Relaxed structures: Nb2MoSe2Te4

In Nb2MoSe2Te4, one Te atom in 16 (site 3 of 4) was replaced by S, Sb or Bi. All runs used one cell of 36 atoms, in which the atoms and the lattice relaxed.

S substituting for Te (site 3 of 4) in Nb2MoSe2Te4 (P3m1), 1 in 16, relaxed in r2SCAN+rVV10:
{"group": "P3m1", "cell": {"a": 7.055, "c": 21.283}, "sites": [["Mo", "1b", "1/3", "2/3", 0.6478], ["Mo", "3d", 0.3335, 0.1668, 0.6476], ["Nb", "1a", 0, 0, 0.3311], ["Nb", "1b", "1/3", "2/3", 0.998], ["Nb", "3d", 0.315, 0.1575, 0.9988], ["Nb", "3d", 0.5067, 0.0134, 0.3303], ["S", "1a", 0, 0, 0.0679], ["Se", "1a", 0, 0, 0.573], ["Se", "1a", 0, 0, 0.7221], ["Se", "3d", 0.0004, 0.5002, 0.573], ["Se", "3d", 0.5001, 0.0001, 0.7225], ["Te", "1a", 0, 0, 0.9037], ["Te", "1b", "1/3", "2/3", 0.2452], ["Te", "1b", "1/3", "2/3", 0.4155], ["Te", "3d", 0.3314, 0.1657, 0.2408], ["Te", "3d", 0.3331, 0.1666, 0.4203], ["Te", "3d", 0.5005, 0.0011, 0.9106], ["Te", "3d", 0.5009, 0.0017, 0.0856]]}

S substituting for Te (site 3 of 4) in Nb2MoSe2Te4 (P3m1), 1 in 16, relaxed in rVV10:
{"group": "P3m1", "cell": {"a": 7.141, "c": 21.313}, "sites": [["Mo", "1b", "1/3", "2/3", 0.6497], ["Mo", "3d", 0.3336, 0.1668, 0.6495], ["Nb", "1a", 0, 0, 0.3312], ["Nb", "1b", "1/3", "2/3", 0.9958], ["Nb", "3d", 0.3159, 0.158, 0.9969], ["Nb", "3d", 0.5045, 0.009, 0.3305], ["S", "1a", 0, 0, 0.0667], ["Se", "1a", 0, 0, 0.5734], ["Se", "1a", 0, 0, 0.7252], ["Se", "3d", 0.0004, 0.5002, 0.5735], ["Se", "3d", 0.5001, 0.0001, 0.7257], ["Te", "1a", 0, 0, 0.9004], ["Te", "1b", "1/3", "2/3", 0.2427], ["Te", "1b", "1/3", "2/3", 0.4184], ["Te", "3d", 0.3315, 0.1658, 0.2397], ["Te", "3d", 0.3334, 0.1667, 0.4217], ["Te", "3d", 0.5005, 0.001, 0.9071], ["Te", "3d", 0.5009, 0.0017, 0.0853]]}

Sb substituting for Te (site 3 of 4) in Nb2MoSe2Te4 (P3m1), 1 in 16, relaxed in r2SCAN+rVV10:
{"group": "P3m1", "cell": {"a": 7.025, "c": 21.467}, "sites": [["Mo", "1b", "1/3", "2/3", 0.6474], ["Mo", "3d", 0.3334, 0.1667, 0.6473], ["Nb", "1a", 0, 0, 0.3304], ["Nb", "1b", "1/3", "2/3", 0.9978], ["Nb", "3d", 0.318, 0.159, 0.9951], ["Nb", "3d", 0.5066, 0.0132, 0.3304], ["Sb", "1a", 0, 0, 0.093], ["Se", "1a", 0, 0, 0.5731], ["Se", "1a", 0, 0, 0.7214], ["Se", "3d", 0.0003, 0.5001, 0.5731], ["Se", "3d", 0.5, 0.0001, 0.7216], ["Te", "1a", 0, 0, 0.9034], ["Te", "1b", "1/3", "2/3", 0.2458], ["Te", "1b", "1/3", "2/3", 0.4156], ["Te", "3d", 0.3316, 0.1658, 0.2415], ["Te", "3d", 0.3327, 0.1664, 0.42], ["Te", "3d", 0.5002, 0.0003, 0.0842], ["Te", "3d", 0.5013, 0.0026, 0.9082]]}

Sb substituting for Te (site 3 of 4) in Nb2MoSe2Te4 (P3m1), 1 in 16, relaxed in rVV10:
{"group": "P3m1", "cell": {"a": 7.117, "c": 21.499}, "sites": [["Mo", "1b", "1/3", "2/3", 0.6492], ["Mo", "3d", 0.3334, 0.1667, 0.6491], ["Nb", "1a", 0, 0, 0.3312], ["Nb", "1b", "1/3", "2/3", 0.9952], ["Nb", "3d", 0.0026, 0.5013, 0.3313], ["Nb", "3d", 0.3177, 0.1589, 0.9923], ["Sb", "1a", 0, 0, 0.093], ["Se", "1a", 0, 0, 0.5735], ["Se", "1a", 0, 0, 0.7244], ["Se", "3d", 0.0001, 0.5, 0.5735], ["Se", "3d", 0.5, 0.0001, 0.7247], ["Te", "1a", 0, 0, 0.8989], ["Te", "1b", "1/3", "2/3", 0.2412], ["Te", "1b", "1/3", "2/3", 0.4218], ["Te", "3d", 0.333, 0.1665, 0.2422], ["Te", "3d", 0.3335, 0.1667, 0.4211], ["Te", "3d", 0.5002, 0.0005, 0.083], ["Te", "3d", 0.5012, 0.0023, 0.9043]]}

Bi substituting for Te (site 3 of 4) in Nb2MoSe2Te4 (P3m1), 1 in 16, relaxed in r2SCAN+rVV10:
{"group": "P3m1", "cell": {"a": 7.015, "c": 21.576}, "sites": [["Bi", "1a", 0, 0, 0.0994], ["Mo", "1b", "1/3", "2/3", 0.6474], ["Mo", "3d", 0.3334, 0.1667, 0.6474], ["Nb", "1a", 0, 0, 0.3316], ["Nb", "1b", "1/3", "2/3", 0.9959], ["Nb", "3d", 0.0093, 0.5046, 0.3318], ["Nb", "3d", 0.3187, 0.1593, 0.9925], ["Se", "1a", 0, 0, 0.5733], ["Se", "1a", 0, 0, 0.7211], ["Se", "3d", 0.5, 0, 0.7213], ["Se", "3d", 0.5, 0.0001, 0.5734], ["Te", "1a", 0, 0, 0.9014], ["Te", "1b", "1/3", "2/3", 0.2418], ["Te", "1b", "1/3", "2/3", 0.4219], ["Te", "3d", 0.0006, 0.5003, 0.0823], ["Te", "3d", 0.3338, 0.1669, 0.2451], ["Te", "3d", 0.3339, 0.1669, 0.4192], ["Te", "3d", 0.5014, 0.0028, 0.9067]]}

Bi substituting for Te (site 3 of 4) in Nb2MoSe2Te4 (P3m1), 1 in 16, relaxed in rVV10:
{"group": "P3m1", "cell": {"a": 7.111, "c": 21.593}, "sites": [["Bi", "1a", 0, 0, 0.0991], ["Mo", "1b", "1/3", "2/3", 0.6491], ["Mo", "3d", 0.3334, 0.1667, 0.649], ["Nb", "1a", 0, 0, 0.3324], ["Nb", "1b", "1/3", "2/3", 0.9934], ["Nb", "3d", 0.0086, 0.5043, 0.3327], ["Nb", "3d", 0.3182, 0.1591, 0.9899], ["Se", "1a", 0, 0, 0.5736], ["Se", "1a", 0, 0, 0.724], ["Se", "3d", 0.5, 0, 0.5737], ["Se", "3d", 0.5, 0.0001, 0.7243], ["Te", "1a", 0, 0, 0.897], ["Te", "1b", "1/3", "2/3", 0.2412], ["Te", "1b", "1/3", "2/3", 0.4242], ["Te", "3d", 0.0003, 0.5001, 0.0812], ["Te", "3d", 0.3338, 0.1669, 0.4214], ["Te", "3d", 0.3341, 0.1671, 0.2444], ["Te", "3d", 0.5012, 0.0023, 0.9029]]}
